Relaxed structures: K2SeBr3Cl3

In K2SeBr3Cl3, a fraction x of the K atoms was replaced by Rb. Every composition used one cell of 18 atoms with 4 of these sites, and the atoms and the lattice relaxed.

K2SeBr3Cl3 (R-3m), unstable to distortion according to a learned potential, relaxed in r2SCAN+D3(BJ) (VASP):
{"group": "R-3m", "cell": {"a": 7.165, "c": 34.886}, "sites": [["Br", "18h", 0.0004, 0.5002, 0.6228], ["Cl", "18h", 0.0126, 0.5063, 0.8738], ["K", "6c", 0, 0, 0.1295], ["K", "6c", 0, 0, 0.3836], ["Se", "6c", 0, 0, 0.2476]]}

K2SeBr3Cl3 (R-3m), unstable to distortion according to a learned potential, relaxed in PBE+D3(BJ) (VASP):
{"group": "R-3m", "cell": {"a": 7.198, "c": 35.027}, "sites": [["Br", "18h", 0.0006, 0.5003, 0.1231], ["Cl", "18h", 0.0127, 0.5063, 0.374], ["K", "6c", 0, 0, 0.1171], ["K", "6c", 0, 0, 0.3706], ["Se", "6c", 0, 0, 0.2523]]}

RbK3Se2Br6Cl6 (R3m), relaxed in PBE+D3(BJ) (VASP):
{"group": "R3m", "cell": {"a": 7.217, "c": 35.251}, "sites": [["Br", "9b", 0, 0.5, 0.3734], ["Br", "9b", 0.0015, 0.5007, 0.1263], ["Cl", "9b", 0.0115, 0.5057, 0.6252], ["Cl", "9b", 0.1734, 0.3468, 0.2087], ["K", "3a", 0, 0, 0.1324], ["K", "3a", 0, 0, 0.3673], ["K", "3a", 0, 0, 0.6205], ["Rb", "3a", 0, 0, 0.8788], ["Se", "3a", 0, 0, 0.5017], ["Se", "3a", 0, 0, 0.9984]]}

RbKSeBr3Cl3 (R3m), relaxed in PBE+D3(BJ) (VASP):
{"group": "R3m", "cell": {"a": 7.255, "c": 35.305}, "sites": [["Br", "9b", 0.0016, 0.5008, 0.1267], ["Br", "9b", 0.1671, 0.3341, 0.7063], ["Cl", "9b", 0.0147, 0.5073, 0.6246], ["Cl", "9b", 0.1742, 0.3484, 0.2087], ["K", "3a", 0, 0, 0.1325], ["K", "3a", 0, 0, 0.6207], ["Rb", "3a", 0, 0, 0.3695], ["Rb", "3a", 0, 0, 0.8786], ["Se", "3a", 0, 0, 0.5019], ["Se", "3a", 0, 0, 0.9979]]}

Rb2SeBr3Cl3 (R-3m), relaxed in PBE+D3(BJ) (VASP):
{"group": "R-3m", "cell": {"a": 7.31, "c": 35.575}, "sites": [["Br", "18h", 0.0029, 0.5015, 0.3767], ["Cl", "18h", 0.0172, 0.5086, 0.8752], ["Rb", "6c", 0, 0, 0.1285], ["Rb", "6c", 0, 0, 0.3802], ["Se", "6c", 0, 0, 0.2482]]}
